Relaxed structures: CdZn3S4

A uniaxial stress strained CdZn3S4 along [0001]. Positive strain is tensile. Indices refer to the conventional cell of the ordered crystal (P3m1). The atoms and the rest of the lattice relaxed, so that the only stress is the imposed one.

CdZn3S4 (P3m1), +0.8% uniaxial strain along [0001], relaxed in PBE:
{"group": "P3m1", "cell": {"a": 3.911, "c": 13.068}, "sites": [["Cd", "1a", 0, 0, 0.2444], ["S", "1a", 0, 0, 0.0485], ["S", "1a", 0, 0, 0.5669], ["S", "1b", "1/3", "2/3", 0.3276], ["S", "1b", "1/3", "2/3", 0.8076], ["Zn", "1a", 0, 0, 0.7482], ["Zn", "1b", "1/3", "2/3", 0.508], ["Zn", "1b", "1/3", "2/3", 0.9888]]}

CdZn3S4 (P3m1), +1.6% uniaxial strain along [0001], relaxed in PBE:
{"group": "P3m1", "cell": {"a": 3.903, "c": 13.172}, "sites": [["Cd", "1a", 0, 0, 0.244], ["S", "1a", 0, 0, 0.0489], ["S", "1a", 0, 0, 0.5673], ["S", "1b", "1/3", "2/3", 0.328], ["S", "1b", "1/3", "2/3", 0.808], ["Zn", "1a", 0, 0, 0.7478], ["Zn", "1b", "1/3", "2/3", 0.5076], ["Zn", "1b", "1/3", "2/3", 0.9884]]}

CdZn3S4 (P3m1), +2.4% uniaxial strain along [0001], relaxed in PBE:
{"group": "P3m1", "cell": {"a": 3.896, "c": 13.275}, "sites": [["Cd", "1a", 0, 0, 0.2437], ["S", "1a", 0, 0, 0.0492], ["S", "1a", 0, 0, 0.5677], ["S", "1b", "1/3", "2/3", 0.3283], ["S", "1b", "1/3", "2/3", 0.8083], ["Zn", "1a", 0, 0, 0.7474], ["Zn", "1b", "1/3", "2/3", 0.5073], ["Zn", "1b", "1/3", "2/3", 0.988]]}

CdZn3S4 (P3m1), +2.4% uniaxial strain along [0001], other dimensions held, relaxed in PBE:
{"group": "P3m1", "cell": {"a": 3.919, "c": 13.275}, "sites": [["Cd", "1a", 0, 0, 0.2442], ["S", "1a", 0, 0, 0.049], ["S", "1a", 0, 0, 0.5674], ["S", "1b", "1/3", "2/3", 0.3279], ["S", "1b", "1/3", "2/3", 0.8081], ["Zn", "1a", 0, 0, 0.7476], ["Zn", "1b", "1/3", "2/3", 0.5074], ["Zn", "1b", "1/3", "2/3", 0.9883]]}
